Relaxed structures: AgCu7

One point defect at a time was put into AgCu7: Ag-on-Cu antisite (site 2 of 3); Cu vacancy (site 3 of 3); Ag-on-Cu antisite (site 3 of 3). The perfect cell has 32 atoms. Its lattice was held, and the atoms relaxed.

AgCu7 (Cmmm), relaxed in r2SCAN:
{"group": "Cmmm", "cell": {"a": 5.21, "b": 10.351, "c": 3.62}, "sites": [["Ag", "2b", 0, 0.5, 0], ["Cu", "2a", 0, 0, 0], ["Cu", "4i", 0, 0.2457, 0], ["Cu", "8q", 0.2415, 0.1297, 0.5]]}

AgCu7 (Cmmm), relaxed in PBEsol:
{"group": "Cmmm", "cell": {"a": 5.184, "b": 10.307, "c": 3.601}, "sites": [["Ag", "2b", 0, 0.5, 0], ["Cu", "2a", 0, 0, 0], ["Cu", "4i", 0, 0.2459, 0], ["Cu", "8q", 0.2421, 0.1294, 0.5]]}

A neutral Ag-on-Cu antisite (site 2 of 3) in AgCu7 (Cmmm), 32-atom cell, relaxed in r2SCAN:
{"group": "Fmm2", "cell": {"a": 7.24, "b": 10.421, "c": 20.703}, "sites": [["Ag", "4a", 0, 0, 0.1226], ["Ag", "4a", 0, 0, 0.2529], ["Ag", "4a", 0, 0, 0.7507], ["Ag", "8c", 0, 0.2474, 0.9992], ["Cu", "4a", 0, 0, 0.3777], ["Cu", "4a", 0, 0, 0.4993], ["Cu", "4a", 0, 0, 0.6234], ["Cu", "4a", 0, 0, 0.8768], ["Cu", "4a", 0, 0, 0.9967], ["Cu", "8c", 0, 0.2462, 0.6273], ["Cu", "8c", 0, 0.2492, 0.2506], ["Cu", "8c", 0, 0.2499, 0.3728], ["Cu", "16e", 0.2426, 0.1232, 0.5633], ["Cu", "16e", 0.2465, 0.1312, 0.6868], ["Cu", "16e", 0.2487, 0.121, 0.4348], ["Cu", "16e", 0.249, 0.1297, 0.8152]]}

A neutral Ag-on-Cu antisite (site 2 of 3) in AgCu7 (Cmmm), 32-atom cell, relaxed in PBEsol:
{"group": "Fmm2", "cell": {"a": 7.202, "b": 10.369, "c": 20.614}, "sites": [["Ag", "4a", 0, 0, 0.1227], ["Ag", "4a", 0, 0, 0.2527], ["Ag", "4a", 0, 0, 0.7506], ["Ag", "8c", 0, 0.2476, 0.9993], ["Cu", "4a", 0, 0, 0.3775], ["Cu", "4a", 0, 0, 0.4993], ["Cu", "4a", 0, 0, 0.6234], ["Cu", "4a", 0, 0, 0.8767], ["Cu", "4a", 0, 0, 0.9969], ["Cu", "8c", 0, 0.2465, 0.6271], ["Cu", "8c", 0, 0.2492, 0.2506], ["Cu", "8c", 0, 0.2499, 0.3729], ["Cu", "16e", 0.243, 0.1233, 0.5632], ["Cu", "16e", 0.2467, 0.1308, 0.6869], ["Cu", "16e", 0.2487, 0.1213, 0.4349], ["Cu", "16e", 0.2491, 0.1293, 0.8151]]}

A neutral Cu vacancy (site 3 of 3) in AgCu7 (Cmmm), 32-atom cell, relaxed in r2SCAN:
31
Lattice="-5.2105 0 -3.6199 5.2105 0 -3.6199 0 -10.3513 3.6199" pbc="T T T"
Cu 1.153 -1.395 -5.43
Cu -1.363 -1.296 -5.43
Cu 0.091 -7.862 -3.551
Cu -2.573 -5.166 -3.632
Ag 0.038 -5.198 -3.605
Cu -2.636 -2.602 -3.612
Cu -0.037 -2.553 -3.609
Cu 2.574 -2.602 -3.627
Cu -0.09 -0.023 -3.619
Cu 5.12 -0.023 -3.621
Cu -1.282 -9.057 -1.81
Cu 1.411 -6.567 -1.81
Cu -3.821 -6.537 -1.81
Cu -1.283 -6.54 -1.81
Cu 3.92 -6.513 -1.81
Cu -3.859 -3.865 -1.81
Cu -1.351 -3.846 -1.81
Cu 1.352 -3.797 -1.81
Cu 3.878 -3.817 -1.81
Cu -1.306 -1.355 -1.81
Cu 1.237 -1.289 -1.81
Ag 2.488 -10.272 -0.14
Cu 0.091 -7.862 -0.068
Cu -2.525 -7.698 -0.004
Cu 2.686 -7.698 0.004
Cu -2.573 -5.166 0.012
Ag 0.038 -5.198 -0.015
Cu -0.037 -2.553 -0.011
Ag -2.722 -10.272 0.14
Cu -1.176 -8.972 1.81
Cu 1.294 -9.017 1.81

A neutral Cu vacancy (site 3 of 3) in AgCu7 (Cmmm), 32-atom cell, relaxed in PBEsol:
31
Lattice="-5.1845 0 -3.6008 5.1845 0 -3.6008 0 -10.3068 3.6008" pbc="T T T"
Cu 1.152 -1.383 -5.401
Cu -1.358 -1.29 -5.401
Ag 0.037 -5.175 -3.586
Cu -2.561 -5.144 -3.612
Cu -2.622 -2.589 -3.593
Cu 2.562 -2.589 -3.608
Cu -0.036 -2.545 -3.59
Cu -0.086 -0.021 -3.603
Cu 5.099 -0.021 -3.599
Cu 0.091 -7.826 -3.532
Cu -1.28 -9.02 -1.8
Cu -3.807 -6.507 -1.8
Cu -1.278 -6.509 -1.8
Cu 1.401 -6.532 -1.8
Cu 3.905 -6.483 -1.8
Cu -3.844 -3.849 -1.8
Cu -1.341 -3.831 -1.8
Cu 1.343 -3.786 -1.8
Cu 3.861 -3.805 -1.8
Cu -1.3 -1.345 -1.8
Cu 1.235 -1.282 -1.8
Ag 2.48 -10.23 -0.136
Cu 0.091 -7.826 -0.069
Cu -2.515 -7.669 -0.001
Cu 2.669 -7.669 0.001
Ag 0.037 -5.175 -0.015
Cu -2.561 -5.144 0.011
Cu -0.036 -2.545 -0.011
Ag -2.705 -10.23 0.136
Cu 1.289 -8.981 1.8
Cu -1.177 -8.937 1.8

A neutral Ag-on-Cu antisite (site 3 of 3) in AgCu7 (Cmmm), 32-atom cell, relaxed in r2SCAN:
32
Lattice="-5.2105 0 -3.6199 5.2105 0 -3.6199 0 -10.3513 3.6199" pbc="T T T"
Cu -1.208 -1.359 -5.43
Cu 1.29 -1.38 -5.43
Cu -0.044 -7.775 -3.674
Ag -2.58 -0.038 -3.677
Cu -2.605 -5.165 -3.611
Ag -0.004 -5.164 -3.637
Cu -2.597 -2.648 -3.626
Cu 0.007 -2.554 -3.617
Cu 2.614 -2.648 -3.613
Cu -0.004 -0.032 -3.564
Ag 2.63 -0.038 -3.563
Cu -1.313 -8.976 -1.81
Ag 1.258 -9.013 -1.81
Cu -3.862 -6.498 -1.81
Cu -1.327 -6.491 -1.81
Cu 3.834 -6.509 -1.81
Cu 1.345 -6.439 -1.81
Cu -3.854 -3.838 -1.81
Cu -1.338 -3.838 -1.81
Cu 1.344 -3.844 -1.81
Cu 3.859 -3.835 -1.81
Cu -1.277 -1.361 -1.81
Cu 1.255 -1.378 -1.81
Cu -0.004 -0.032 -0.056
Cu -2.599 -7.689 -0.035
Cu 2.612 -7.689 0.035
Cu -2.605 -5.165 -0.009
Ag -0.004 -5.164 0.017
Cu 0.007 -2.554 -0.003
Cu -0.044 -7.775 0.054
Cu -1.253 -9.031 1.81
Cu 1.256 -8.998 1.81

A neutral Ag-on-Cu antisite (site 3 of 3) in AgCu7 (Cmmm), 32-atom cell, relaxed in PBEsol:
32
Lattice="-5.1845 0 -3.6008 5.1845 0 -3.6008 0 -10.3068 3.6008" pbc="T T T"
Cu -1.208 -1.35 -5.401
Cu 1.284 -1.368 -5.401
Cu -0.041 -7.74 -3.652
Ag -2.568 -0.037 -3.655
Cu -2.592 -5.144 -3.592
Ag -0.004 -5.142 -3.617
Cu -2.584 -2.634 -3.607
Cu 2.6 -2.634 -3.595
Cu 0.006 -2.545 -3.598
Cu -0.003 -0.03 -3.55
Ag 2.617 -0.037 -3.546
Ag 1.255 -8.975 -1.8
Cu -1.305 -8.943 -1.8
Cu -3.846 -6.469 -1.8
Cu -1.319 -6.462 -1.8
Cu 3.82 -6.479 -1.8
Cu 1.335 -6.413 -1.8
Cu -3.839 -3.822 -1.8
Cu -1.33 -3.823 -1.8
Cu 1.334 -3.83 -1.8
Cu 3.843 -3.822 -1.8
Cu -1.272 -1.351 -1.8
Cu 1.252 -1.368 -1.8
Cu -0.003 -0.03 -0.051
Cu -2.586 -7.661 -0.033
Cu 2.598 -7.661 0.033
Cu -2.592 -5.144 -0.009
Ag -0.004 -5.142 0.016
Cu 0.006 -2.545 -0.002
Cu -0.041 -7.74 0.051
Cu -1.251 -8.994 1.8
Cu 1.252 -8.963 1.8
